Relaxed structures: SbNbS4

In SbNbS4, one Nb atom in 4 was replaced by Ti, Mo or W. All runs used one cell of 24 atoms, in which the atoms and the lattice relaxed.

Ti substituting for Nb in SbNbS4 (P-6m2), 1 in 4, spin-polarized, relaxed in PBE+D3(BJ):
{"group": "P-6m2", "cell": {"a": 6.854, "c": 11.933}, "sites": [["Nb", "3k", 0.5019, 0.0038, 0.5], ["S", "2g", 0, 0, 0.1455], ["S", "2h", "1/3", "2/3", 0.3733], ["S", "6n", 0.3308, 0.1654, 0.3732], ["S", "6n", 0.5003, 0.0007, 0.1452], ["Sb", "1c", "1/3", "2/3", 0], ["Sb", "3j", 0.3333, 0.1667, 0], ["Ti", "1b", 0, 0, 0.5]]}

Mo substituting for Nb in SbNbS4 (P-6m2), 1 in 4, relaxed in PBE+D3(BJ):
{"group": "P-6m2", "cell": {"a": 6.8, "c": 12.041}, "sites": [["Mo", "1b", 0, 0, 0.5], ["Nb", "3k", 0.005, 0.5025, 0.5], ["S", "2g", 0, 0, 0.1444], ["S", "2h", "1/3", "2/3", 0.3717], ["S", "6n", 0.3284, 0.1642, 0.3751], ["S", "6n", 0.5004, 0.0008, 0.1444], ["Sb", "1c", "1/3", "2/3", 0], ["Sb", "3j", 0.3335, 0.1667, 0]]}

W substituting for Nb in SbNbS4 (P-6m2), 1 in 4, relaxed in PBE+D3(BJ):
{"group": "P-6m2", "cell": {"a": 6.794, "c": 12.075}, "sites": [["Nb", "3k", 0.006, 0.503, 0.5], ["S", "2g", 0, 0, 0.144], ["S", "2h", "1/3", "2/3", 0.3716], ["S", "6n", 0.3269, 0.1635, 0.3751], ["S", "6n", 0.5003, 0.0006, 0.1442], ["Sb", "1c", "1/3", "2/3", 0], ["Sb", "3j", 0.3335, 0.1668, 0], ["W", "1b", 0, 0, 0.5]]}
